Relaxed structures: AlB2

Shear strain was applied to AlB2 between [11-20] and [1-100]. The strain is the decrease of the right angle between them, in hundredths of a radian. Only the atoms relaxed in the strained cells.

AlB2 (P6/mmm), relaxed in LDA (Quantum ESPRESSO):
{"group": "P6/mmm", "cell": {"a": 2.97, "c": 3.223}, "sites": [["Al", "1a", 0, 0, 0], ["B", "2d", "1/3", "2/3", 0.5]]}

AlB2 (P6/mmm), relaxed in rMS-RPBEl (VASP):
{"group": "P6/mmm", "cell": {"a": 3.015, "c": 3.32}, "sites": [["Al", "1a", 0, 0, 0], ["B", "2d", "1/3", "2/3", 0.5]]}

AlB2 (P6/mmm), +1.2% shear strain between [11-20] and [1-100], relaxed in r2SCAN (our DFT code):
{"group": "P2/m", "cell": {"a": 2.979, "b": 3.267, "c": 2.994, "beta": 119.48}, "sites": [["Al", "1a", 0, 0, 0], ["B", "2n", 0.3333, 0.5, 0.667]]}

AlB2 (P6/mmm), +1.2% shear strain between [11-20] and [1-100], relaxed in PBEsol (our DFT code):
{"group": "P2/m", "cell": {"a": 2.983, "b": 3.263, "c": 2.998, "beta": 119.48}, "sites": [["Al", "1a", 0, 0, 0], ["B", "2n", 0.3333, 0.5, 0.6671]]}

AlB2 (P6/mmm), +1.2% shear strain between [11-20] and [1-100], relaxed in LDA (Quantum ESPRESSO):
{"group": "P2/m", "cell": {"a": 2.955, "b": 3.223, "c": 2.97, "beta": 119.48}, "sites": [["Al", "1a", 0, 0, 0], ["B", "2n", 0.3333, 0.5, 0.6671]]}

AlB2 (P6/mmm), +1.2% shear strain between [11-20] and [1-100], relaxed in rMS-RPBEl (VASP):
{"group": "P2/m", "cell": {"a": 2.999, "b": 3.32, "c": 3.015, "beta": 119.48}, "sites": [["Al", "1a", 0, 0, 0], ["B", "2n", 0.3333, 0.5, 0.6671]]}

AlB2 (P6/mmm), +2.4% shear strain between [11-20] and [1-100], relaxed in r2SCAN (our DFT code):
{"group": "P2/m", "cell": {"a": 2.963, "b": 3.267, "c": 2.995, "beta": 118.97}, "sites": [["Al", "1a", 0, 0, 0], ["B", "2n", 0.3333, 0.5, 0.6673]]}

AlB2 (P6/mmm), +2.4% shear strain between [11-20] and [1-100], relaxed in PBEsol (our DFT code):
{"group": "P2/m", "cell": {"a": 2.967, "b": 3.263, "c": 2.998, "beta": 118.97}, "sites": [["Al", "1a", 0, 0, 0], ["B", "2n", 0.3333, 0.5, 0.6675]]}

AlB2 (P6/mmm), +2.4% shear strain between [11-20] and [1-100], relaxed in LDA (Quantum ESPRESSO):
{"group": "P2/m", "cell": {"a": 2.939, "b": 3.223, "c": 2.97, "beta": 118.97}, "sites": [["Al", "1a", 0, 0, 0], ["B", "2n", 0.3333, 0.5, 0.6676]]}

AlB2 (P6/mmm), +2.4% shear strain between [11-20] and [1-100], relaxed in rMS-RPBEl (VASP):
{"group": "P2/m", "cell": {"a": 2.984, "b": 3.32, "c": 3.015, "beta": 118.97}, "sites": [["Al", "1a", 0, 0, 0], ["B", "2n", 0.3333, 0.5, 0.6675]]}

AlB2 (P6/mmm), +3.6% shear strain between [11-20] and [1-100], relaxed in r2SCAN (our DFT code):
{"group": "P2/m", "cell": {"a": 2.948, "b": 3.267, "c": 2.995, "beta": 118.44}, "sites": [["Al", "1a", 0, 0, 0], ["B", "2n", 0.3332, 0.5, 0.6676]]}

AlB2 (P6/mmm), +3.6% shear strain between [11-20] and [1-100], relaxed in PBEsol (our DFT code):
{"group": "P2/m", "cell": {"a": 2.952, "b": 3.263, "c": 2.999, "beta": 118.44}, "sites": [["Al", "1a", 0, 0, 0], ["B", "2n", 0.3332, 0.5, 0.6679]]}

AlB2 (P6/mmm), +3.6% shear strain between [11-20] and [1-100], relaxed in LDA (Quantum ESPRESSO):
{"group": "P2/m", "cell": {"a": 2.924, "b": 3.223, "c": 2.971, "beta": 118.44}, "sites": [["Al", "1a", 0, 0, 0], ["B", "2n", 0.3333, 0.5, 0.668]]}

AlB2 (P6/mmm), +3.6% shear strain between [11-20] and [1-100], relaxed in rMS-RPBEl (VASP):
{"group": "P2/m", "cell": {"a": 2.968, "b": 3.32, "c": 3.016, "beta": 118.44}, "sites": [["Al", "1a", 0, 0, 0], ["B", "2n", 0.3332, 0.5, 0.6678]]}
